HfZr2Ti2N5 (R3m)

The starting structure is that of TiN (Fm-3m), with 2/5 of the Ti replaced by Zr and 1/5 of the Ti replaced by Hf in one ordered arrangement.

How was it computed?
We optimised the atoms and lattice with plane-wave PBEsol in VASP, keeping the symmetry. For comparison we relaxed it with the machine-learned potential SevenNet-l3i5.

Computing times, on virtual CPUs of a shared server
Method | k-points | One run
PBEsol (VASP) | 10×10×10 | 2.4 min on 4 CPUs
r2SCAN+rVV10 (VASP) | 10×10×10 | 4.7 min on 16 CPUs
SevenNet-l3i5 | n/a | under 1 s on 1 CPU
One run is the wall time to compute the 10-atom cell from scratch, at fixed geometry with those k-points, plus any analysis of its bands, orbitals and charges, which differs between methods.

The density of states is a broadened average over interpolated bands, and can be 20% or more from the value at the Fermi level itself.

Where are the atoms?
The crystal is trigonal, R3m (No. 160, hexagonal axes), with a = 3.120 Å, c = 38.212 Å. Its sites are N 3a (0, 0, 0.2996), 3a (0, 0, 0.9041), 3a (0, 0, 0.5036), 3a (0, 0, 0.0981), 3a (0, 0, 0.6945); Ti 3a (0, 0, 0.9967), 3a (0, 0, 0.6029); Zr 3a (0, 0, 0.8003), 3a (0, 0, 0.3966); Hf 3a (0, 0, 0.2037).

What does the calculation predict?
Method | Formation energy (eV/atom) | Bulk modulus (GPa) | Density of states within 0.4 eV of E_F (states/eV per atom)
PBEsol | −1.928 | n/a | 0.36
SevenNet-l3i5 | −1.717 | 256 | n/a

What is known of its stability?
At 0 K, SevenNet-l3i5 finds no imaginary vibration in a supercell of 40 atoms.